Relaxed structures: PuNTe

The amount of Sb in PuNTe was varied, by putting it in place of one Te atom in cells of 24 and 12 atoms. In each cell the atoms and the lattice relaxed.

Sb substituting for Te in PuNTe (P4/nmm), 12.5% Sb, spin-polarized, relaxed in rVV10:
{"group": "I4mm", "cell": {"a": 7.98, "c": 15.42}, "sites": [["N", "8d", 0, 0.2479, 0.7506], ["N", "8d", 0, 0.2499, 0.2502], ["Pu", "2a", 0, 0, 0.3204], ["Pu", "2a", 0, 0, 0.8216], ["Pu", "4b", 0, 0.5, 0.3227], ["Pu", "8c", 0.2483, 0.2483, 0.1781], ["Sb", "2a", 0, 0, 0.5424], ["Te", "2a", 0, 0, 0.0691], ["Te", "4b", 0, 0.5, 0.0712], ["Te", "8c", 0.2437, 0.2437, 0.4358]]}

Sb substituting for Te in PuNTe (P4/nmm), 25% Sb, spin-polarized, relaxed in rVV10 (doubtful):
12
Lattice="-4.0044 4.0044 0 -4.0044 -4.0044 0 4.0044 0 7.6915" pbc="T T T"
N -4.004 0.012 0.009
N -5.994 2.002 0.009
N -2.015 2.002 0.009
N -4.004 3.992 0.009
Pu -4.004 -2.002 1.058
Pu -4.004 2.002 1.14
Te -6.007 0 2.949
Te -2.002 0 2.949
Sb 0 2.002 4.459
Te 0 -2.002 4.973
Pu -2.002 0 6.601
Pu 2.002 0 6.601

Sb substituting for Te in PuNTe (P4/nmm), 25% Sb, spin-polarized, relaxed in r2SCAN+D3(BJ):
12
Lattice="-3.9574 3.9574 0 -3.9574 -3.9574 0 3.9574 0 7.4745" pbc="T T T"
N -3.957 0.016 0.01
N -5.92 1.979 0.01
N -1.995 1.979 0.01
N -3.957 3.941 0.01
Pu -3.957 -1.979 1.02
Pu -3.957 1.979 1.127
Te -5.936 0 2.888
Te -1.979 0 2.888
Sb 0 1.979 4.303
Te 0 -1.979 4.838
Pu -1.979 0 6.398
Pu 1.979 0 6.398
